Relaxed structures: Ru2Rh

Films of Ru2Rh were cut with (0001), (10-10) or (10-11) faces. Each has the bulk's composition, and bare surfaces. Indices refer to the conventional cell of the ordered crystal (P-3m1). On the hexagonal axes of the simpler crystal in which Ru and Rh aren't told apart, (0001) is of the type {0001}, (10-10) is of the type {10-10} and (10-11) is of the type {30-31}. The in-plane lattice was held at the bulk's, and all atoms relaxed.

The (0001) surface of Ru2Rh (P-3m1), 12.8 Å film, relaxed in r2SCAN:
6
Lattice="2.7016 0 0 -1.3508 2.3397 0 0 0 23.6074" pbc="T T F"
Rh 1.351 0.78 6.509
Ru 0 1.56 8.621
Ru 1.351 0.78 10.74
Ru 0 1.56 12.868
Ru 1.351 0.78 14.986
Rh 0 1.56 17.099

The (0001) surface of Ru2Rh (P-3m1), 12.8 Å film, relaxed in PBEsol:
6
Lattice="2.6892 0 0 -1.3446 2.3289 0 0 0 23.6074" pbc="T T F"
Rh 1.345 0.776 6.529
Ru 0 1.553 8.63
Ru 1.345 0.776 10.741
Ru 0 1.553 12.867
Ru 1.345 0.776 14.977
Rh 0 1.553 17.078

The (10-10) surface of Ru2Rh (P-3m1), 9.3 Å film, relaxed in r2SCAN:
24
Lattice="2.7016 0 0 0 12.883 0 0 0 20.7631" pbc="T T F"
Rh 1.351 1.136 6.607
Ru 1.351 5.357 6.611
Ru 1.351 9.637 6.616
Rh 0 11.793 7.195
Ru 0 3.251 7.283
Ru 0 7.513 7.255
Ru 0 5.368 8.813
Ru 0 9.628 8.786
Rh 0 1.101 8.875
Ru 1.351 3.27 9.57
Ru 1.351 7.518 9.563
Rh 1.351 11.762 9.593
Rh 1.351 1.121 11.17
Ru 1.351 5.365 11.201
Ru 1.351 9.613 11.193
Rh 0 11.782 11.888
Ru 0 3.255 11.977
Ru 0 7.515 11.95
Ru 0 5.37 13.508
Ru 0 9.632 13.48
Rh 0 1.09 13.568
Ru 1.351 3.246 14.147
Ru 1.351 7.526 14.153
Rh 1.351 11.747 14.156

The (10-10) surface of Ru2Rh (P-3m1), 9.3 Å film, relaxed in PBEsol:
24
Lattice="2.6892 0 0 0 12.8279 0 0 0 20.7631" pbc="T T F"
Rh 1.345 1.122 6.624
Ru 1.345 5.334 6.62
Ru 1.345 9.597 6.628
Rh 0 11.741 7.216
Ru 0 3.235 7.293
Ru 0 7.481 7.271
Ru 0 5.344 8.821
Ru 0 9.588 8.8
Rh 0 1.096 8.88
Ru 1.345 3.251 9.579
Ru 1.345 7.485 9.572
Rh 1.345 11.715 9.595
Rh 1.345 1.112 11.168
Ru 1.345 5.343 11.191
Ru 1.345 9.576 11.184
Ru 0 7.484 11.942
Rh 0 11.732 11.883
Ru 0 3.24 11.963
Rh 0 1.087 13.547
Ru 0 5.347 13.492
Ru 0 9.593 13.47
Ru 1.345 3.23 14.135
Ru 1.345 7.494 14.143
Rh 1.345 11.706 14.139

The (10-11) surface of Ru2Rh (P-3m1), 9.2 Å film, relaxed in r2SCAN:
24
Lattice="2.7016 0 0 -1.3508 13.0937 0 0 0 21.7717" pbc="T T F"
Ru 0 10.103 6.63
Rh 1.351 12.335 6.958
Ru 0 5.892 7.357
Ru 1.351 8.141 7.617
Rh 0 1.68 8.008
Ru 1.351 3.887 8.358
Ru 1.351 10.48 8.786
Rh 0 12.708 9.215
Ru 1.351 6.261 9.506
Ru 0 8.523 9.902
Rh 1.351 2.065 10.287
Ru 0 4.322 10.599
Ru 0 10.862 11.172
Rh 0 0.024 11.485
Ru 0 6.66 11.869
Ru 1.351 8.922 12.266
Rh 0 2.475 12.557
Ru 1.351 4.703 12.985
Ru 1.351 11.296 13.414
Rh 1.351 0.409 13.764
Ru 1.351 7.042 14.154
Ru 0 9.291 14.414
Rh 1.351 2.848 14.814
Ru 0 5.08 15.142

The (10-11) surface of Ru2Rh (P-3m1), 9.2 Å film, relaxed in PBEsol:
24
Lattice="2.6892 0 0 -1.3446 13.0376 0 0 0 21.7717" pbc="T T F"
Ru 0 10.059 6.643
Rh 1.345 12.272 6.977
Ru 0 5.862 7.369
Ru 1.345 8.103 7.635
Rh 0 1.662 8.022
Ru 1.345 3.868 8.368
Ru 1.345 10.435 8.805
Rh 0 12.656 9.218
Ru 1.345 6.233 9.515
Ru 0 8.486 9.913
Rh 1.345 2.055 10.289
Ru 0 4.299 10.609
Ru 0 10.819 11.163
Rh 0 0.026 11.483
Ru 0 6.632 11.859
Ru 1.345 8.885 12.257
Rh 0 2.462 12.553
Ru 1.345 4.683 12.966
Ru 1.345 11.25 13.404
Rh 1.345 0.418 13.75
Ru 1.345 7.015 14.137
Ru 0 9.256 14.403
Rh 1.345 2.846 14.794
Ru 0 5.059 15.129
